Cubic V3Pd from first principles

This crystal was derived from V3Au (Pm-3m) by replacing Au by Ag, then replacing Ag by Pd.

How was it computed?
The geometry is from r2SCAN (VASP, 500 eV cutoff) under symmetry constraints. Values from PBEsol (Quantum ESPRESSO), the machine-learned potential PET-OMat-S and AM05 (VASP) follow a separate relaxation.

Computing times, on virtual CPUs of a shared Intel Xeon server
Method | k-points | One run
r2SCAN (VASP) | 10×10×10 | not given
r2SCAN (GPAW) | 10×10×10 | 2.1 min on 2 CPUs
PBEsol (Quantum ESPRESSO) | 10×10×10 | not given
AM05 (VASP) | 10×10×10 | not given
LAK (VASP) | 10×10×10 | not given
PET-OMat-S | n/a | under 1 s on 1 CPU
One run is the wall time to compute the 4-atom cell from scratch, at fixed geometry with those k-points, plus any analysis of its bands, orbitals and charges, which differs between methods.

A machine-learned potential finds that this structure, once disturbed, distorts and gains at least 26 meV per atom. The Fermi velocity is from interpolated bands, which at times puts it 10 to 20% too low. The density of states is a broadened average over interpolated bands, and can be 20% or more from the value at the Fermi level itself.

Where are the atoms?
The crystal is cubic (Pm-3m). Its primitive cell in fractional coordinates:
a, b, c = 3.808, 3.808, 3.808 Å; α, β, γ = 90°, 90°, 90°
V 0 0.5 0.5
V 0.5 0.5 0
V 0.5 0 0.5
Pd 0 0 0

What does the calculation predict?
Property | Method and value
Formation energy (eV/atom) | r2SCAN gives 0.023, PBEsol gives 0.007, PET-OMat-S gives 0.016, AM05 gives 0.013
Volume per atom (Å³) | r2SCAN gives 13.81, PBEsol gives 13.48, PET-OMat-S gives 14.02, AM05 gives 13.46
Density of states at E_F (states/eV per atom) | r2SCAN gives 1.60, PBEsol gives 1.61, AM05 gives 1.61
Mean Fermi velocity (10⁵ m/s) | r2SCAN gives 2.7, PBEsol gives 2.8, AM05 gives 2.8

It has no band gap in r2SCAN, and the states at the Fermi level are mainly V d.

What is known of its stability?
At 0 K, PET-OMat-S finds it unstable against strain. In r2SCAN it is unstable against its elements.